Computed properties of Mg2HfSiO6 (R3)

This crystal was modelled from Mg2GeSiO6 (R3; itself made from MgGeO3 by substitution) by replacing Ge by Hf.

We optimised the atoms and lattice with plane-wave PBEsol in our DFT code, keeping the symmetry. We then ran the hybrid HSE03 (our DFT code) and mBJ (VASP) on the result. For comparison we relaxed it with the machine-learned potential MACE-MPA-0.

Computing times, on virtual CPUs of a shared Intel Xeon (Granite Rapids) server
Method | k-points | One run
PBEsol (our DFT code) | 7×7×7 | 82 s on 1 CPU
mBJ (VASP) | 7×7×7 | not given
HSE03 (our DFT code) | 4×4×4 | 2.7 min on 1 CPU
MACE-MPA-0 | n/a | 2.3 s on 1 CPU
One run is the wall time to compute the 10-atom cell from scratch, at fixed geometry with those k-points, plus any analysis of its bands, orbitals and charges, which differs between methods.

Property | Method and value
Band gap (eV) | PBEsol gives 4.90, HSE03 gives 6.49, mBJ gives 6.94
Formation energy (eV/atom) | PBEsol gives −2.963, MACE-MPA-0 gives −3.046
Volume per atom (Å³) | PBEsol gives 9.96, MACE-MPA-0 gives 10.26
Bulk modulus (GPa) | PBEsol gives 162, MACE-MPA-0 gives 148
Harmonic-mean electron mass (m_e) | PBEsol gives 0.578, mBJ gives 0.866
Shear modulus (GPa) | PBEsol gives 94, MACE-MPA-0 gives 88
Debye temperature from elasticity (K) | PBEsol gives 617, MACE-MPA-0 gives 598
Highest TO phonon at Γ (cm⁻¹) | PBEsol gives 704, MACE-MPA-0 gives 696

In PBEsol the valence edge is mainly O p.

At 0 K, PBEsol finds no imaginary vibration at the zone centre.

data_Mg2HfSiO6
_symmetry_space_group_name_H-M 'R3'
_symmetry_Int_Tables_number 146
_cell_length_a 5.058
_cell_length_b 5.058
_cell_length_c 13.488
_cell_angle_alpha 90
_cell_angle_beta 90
_cell_angle_gamma 120
loop_
_atom_site_label
_atom_site_fract_x
_atom_site_fract_y
_atom_site_fract_z
O1 0.3958 0.0425 0.0922
O2 0.3431 0.2878 0.2474
Mg1 0 0 0.3548
Mg2 0 0 0.6379
Si1 0 0 0.8478
Hf1 0 0 0.1405

Hf has 6 O at 2.01 to 2.16 Å; Mg has 6 O at 2.01 to 2.17 Å; Si has 6 O at 1.78 to 1.86 Å.